Relaxed structures: MgCdZn2O4

One point defect at a time was put into MgCdZn2O4: Zn-on-Mg antisite; Zn vacancy; Cd-on-Zn antisite. The perfect cell has 32 atoms. Its lattice was held, and the atoms relaxed.

A neutral Zn-on-Mg antisite in MgCdZn2O4 (P-42m), 32-atom cell, relaxed in r2SCAN:
{"group": "I-42m", "cell": {"a": 9.394, "c": 9.29}, "sites": [["Cd", "8i", 0.2489, 0.2489, 0.0007], ["Mg", "2b", 0, 0, 0.5], ["Mg", "4c", 0, 0.5, 0], ["O", "8i", 0.116, 0.116, 0.8654], ["O", "8i", 0.1165, 0.1165, 0.3678], ["O", "16j", 0.1159, 0.384, 0.6331], ["Zn", "2a", 0, 0, 0], ["Zn", "16j", 0.0011, 0.2501, 0.2506]]}

A neutral Zn-on-Mg antisite in MgCdZn2O4 (P-42m), 32-atom cell, relaxed in PBEsol:
{"group": "I-42m", "cell": {"a": 9.373, "c": 9.305}, "sites": [["Cd", "8i", 0.249, 0.249, 0.0007], ["Mg", "2b", 0, 0, 0.5], ["Mg", "4c", 0, 0.5, 0], ["O", "8i", 0.1161, 0.1161, 0.8658], ["O", "8i", 0.1169, 0.1169, 0.3675], ["O", "16j", 0.1162, 0.3835, 0.6334], ["Zn", "2a", 0, 0, 0], ["Zn", "16j", 0.0011, 0.25, 0.2504]]}

A neutral Zn-on-Mg antisite in MgCdZn2O4 (P-42m), 32-atom cell, relaxed in r2SCAN+D3(BJ):
{"group": "I-42m", "cell": {"a": 9.366, "c": 9.255}, "sites": [["Cd", "8i", 0.2489, 0.2489, 0.0007], ["Mg", "2b", 0, 0, 0.5], ["Mg", "4c", 0, 0.5, 0], ["O", "8i", 0.116, 0.116, 0.8654], ["O", "8i", 0.1165, 0.1165, 0.3679], ["O", "16j", 0.1158, 0.3841, 0.6331], ["Zn", "2a", 0, 0, 0], ["Zn", "16j", 0.0011, 0.2501, 0.2506]]}

A neutral Zn vacancy in MgCdZn2O4 (P-42m), 32-atom cell, spin-polarized, relaxed in r2SCAN:
{"group": "I222", "cell": {"a": 9.29, "b": 9.394, "c": 9.394}, "sites": [["Cd", "8k", 0.2304, 0.4984, 0.2341], ["Mg", "8k", 0.2484, 0.2619, 0.504], ["O", "8k", 0.1113, 0.3662, 0.3817], ["O", "8k", 0.1217, 0.1307, 0.6106], ["O", "8k", 0.1239, 0.1205, 0.124], ["O", "8k", 0.1241, 0.3336, 0.872], ["Zn", "2a", 0, 0, 0], ["Zn", "2b", 0, 0.5, 0.5], ["Zn", "2c", 0, 0, 0.5], ["Zn", "8k", 0.0033, 0.2348, 0.2538]]}

A neutral Zn vacancy in MgCdZn2O4 (P-42m), 32-atom cell, spin-polarized, relaxed in PBEsol:
{"group": "I222", "cell": {"a": 9.305, "b": 9.373, "c": 9.373}, "sites": [["Cd", "8k", 0.2336, 0.4985, 0.2363], ["Mg", "8k", 0.2489, 0.2601, 0.5034], ["O", "8k", 0.1115, 0.3669, 0.3818], ["O", "8k", 0.1204, 0.1302, 0.6114], ["O", "8k", 0.1216, 0.1221, 0.1232], ["O", "8k", 0.1269, 0.3355, 0.8689], ["Zn", "2a", 0, 0, 0], ["Zn", "2b", 0, 0.5, 0.5], ["Zn", "2c", 0, 0, 0.5], ["Zn", "8k", 0.0025, 0.2376, 0.2531]]}

A neutral Zn vacancy in MgCdZn2O4 (P-42m), 32-atom cell, spin-polarized, relaxed in r2SCAN+D3(BJ):
{"group": "I222", "cell": {"a": 9.255, "b": 9.366, "c": 9.366}, "sites": [["Cd", "8k", 0.2275, 0.4987, 0.2317], ["Mg", "8k", 0.2487, 0.2629, 0.5043], ["O", "8k", 0.1112, 0.3659, 0.3813], ["O", "8k", 0.121, 0.3334, 0.875], ["O", "8k", 0.1224, 0.1308, 0.6105], ["O", "8k", 0.1253, 0.1186, 0.1251], ["Zn", "2a", 0, 0, 0], ["Zn", "2b", 0, 0.5, 0.5], ["Zn", "2c", 0, 0, 0.5], ["Zn", "8k", 0.0036, 0.2333, 0.2537]]}

A neutral Cd-on-Zn antisite in MgCdZn2O4 (P-42m), 32-atom cell, relaxed in r2SCAN:
{"group": "I222", "cell": {"a": 9.29, "b": 9.394, "c": 9.394}, "sites": [["Cd", "2d", 0, 0.5, 0], ["Cd", "8k", 0.248, 0.0019, 0.7514], ["Mg", "8k", 0.2465, 0.2543, 0.4999], ["O", "8k", 0.1143, 0.3676, 0.3829], ["O", "8k", 0.1167, 0.1339, 0.1153], ["O", "8k", 0.1179, 0.1327, 0.6133], ["O", "8k", 0.1279, 0.3529, 0.8731], ["Zn", "2a", 0, 0, 0], ["Zn", "2b", 0, 0.5, 0.5], ["Zn", "2c", 0, 0, 0.5], ["Zn", "8k", 0.0007, 0.2456, 0.2529]]}

A neutral Cd-on-Zn antisite in MgCdZn2O4 (P-42m), 32-atom cell, relaxed in PBEsol:
{"group": "I222", "cell": {"a": 9.305, "b": 9.373, "c": 9.373}, "sites": [["Cd", "2d", 0, 0.5, 0], ["Cd", "8k", 0.248, 0.002, 0.7514], ["Mg", "8k", 0.2467, 0.2541, 0.5001], ["O", "8k", 0.1143, 0.3679, 0.3826], ["O", "8k", 0.1164, 0.1335, 0.1157], ["O", "8k", 0.1175, 0.1323, 0.6138], ["O", "8k", 0.1274, 0.3536, 0.8728], ["Zn", "2a", 0, 0, 0], ["Zn", "2b", 0, 0.5, 0.5], ["Zn", "2c", 0, 0, 0.5], ["Zn", "8k", 0.0008, 0.2457, 0.2528]]}

A neutral Cd-on-Zn antisite in MgCdZn2O4 (P-42m), 32-atom cell, relaxed in r2SCAN+D3(BJ):
{"group": "I222", "cell": {"a": 9.255, "b": 9.366, "c": 9.366}, "sites": [["Cd", "2d", 0, 0.5, 0], ["Cd", "8k", 0.248, 0.002, 0.7513], ["Mg", "8k", 0.2465, 0.2543, 0.4999], ["O", "8k", 0.1143, 0.3675, 0.3829], ["O", "8k", 0.1168, 0.1339, 0.1152], ["O", "8k", 0.118, 0.1328, 0.6132], ["O", "8k", 0.1279, 0.3528, 0.8732], ["Zn", "2a", 0, 0, 0], ["Zn", "2b", 0, 0.5, 0.5], ["Zn", "2c", 0, 0, 0.5], ["Zn", "8k", 0.0008, 0.2455, 0.2529]]}
